Relaxed structures: In2GaAlO6

Biaxial strain was applied to In2GaAlO6 in the (001) plane. Positive strain is tensile. Indices refer to the conventional cell of the ordered crystal (Cm). The atoms and the rest of the lattice relaxed, so that the only stress is the imposed one.

In2GaAlO6 (Cm), -1% biaxial strain in the (001) plane, relaxed in PBEsol (VASP):
{"group": "Cm", "cell": {"a": 12.146, "b": 3.168, "c": 5.98, "beta": 96.27}, "sites": [["Al", "2a", 0.102, 0, 0.8218], ["Ga", "2a", 0.1521, 0.5, 0.3401], ["In", "2a", 0.3555, 0, 0.6212], ["In", "2a", 0.4307, 0.5, 0.1437], ["O", "2a", 0.0256, 0.5, 0.8079], ["O", "2a", 0.1352, 0, 0.1222], ["O", "2a", 0.166, 0, 0.5695], ["O", "2a", 0.3107, 0.5, 0.3794], ["O", "2a", 0.3296, 0.5, 0.8527], ["O", "2a", 0.4926, 0, 0.3414]]}

In2GaAlO6 (Cm), -2% biaxial strain in the (001) plane, relaxed in PBEsol (VASP):
{"group": "Cm", "cell": {"a": 12.023, "b": 3.136, "c": 6.01, "beta": 95.95}, "sites": [["Al", "2a", 0.395, 0.5, 0.1755], ["Ga", "2a", 0.3481, 0, 0.6587], ["In", "2a", 0.0701, 0, 0.8603], ["In", "2a", 0.1432, 0.5, 0.3807], ["O", "2a", 0.0083, 0.5, 0.6586], ["O", "2a", 0.1735, 0, 0.1477], ["O", "2a", 0.189, 0, 0.6212], ["O", "2a", 0.3345, 0.5, 0.4311], ["O", "2a", 0.3639, 0.5, 0.8771], ["O", "2a", 0.4743, 0, 0.189]]}

In2GaAlO6 (Cm), -3% biaxial strain in the (001) plane, relaxed in PBEsol (VASP):
{"group": "Cm", "cell": {"a": 11.901, "b": 3.104, "c": 6.043, "beta": 95.67}, "sites": [["Al", "2a", 0.1084, 0, 0.8273], ["Ga", "2a", 0.1517, 0.5, 0.3422], ["In", "2a", 0.358, 0, 0.6177], ["In", "2a", 0.4291, 0.5, 0.1357], ["O", "2a", 0.0256, 0.5, 0.8141], ["O", "2a", 0.1372, 0, 0.1236], ["O", "2a", 0.1649, 0, 0.5682], ["O", "2a", 0.3114, 0.5, 0.3784], ["O", "2a", 0.3229, 0.5, 0.8521], ["O", "2a", 0.4908, 0, 0.3408]]}

In2GaAlO6 (Cm), -3% biaxial strain in the (001) plane, other dimensions held, relaxed in PBEsol (VASP):
{"group": "Cm", "cell": {"a": 11.9, "b": 3.104, "c": 5.95, "beta": 96.43}, "sites": [["Al", "2a", 0.1079, 0, 0.826], ["Ga", "2a", 0.1521, 0.5, 0.3418], ["In", "2a", 0.3577, 0, 0.6179], ["In", "2a", 0.4299, 0.5, 0.1361], ["O", "2a", 0.0252, 0.5, 0.8141], ["O", "2a", 0.1376, 0, 0.1247], ["O", "2a", 0.1653, 0, 0.5678], ["O", "2a", 0.3117, 0.5, 0.3769], ["O", "2a", 0.3211, 0.5, 0.8519], ["O", "2a", 0.4916, 0, 0.3428]]}
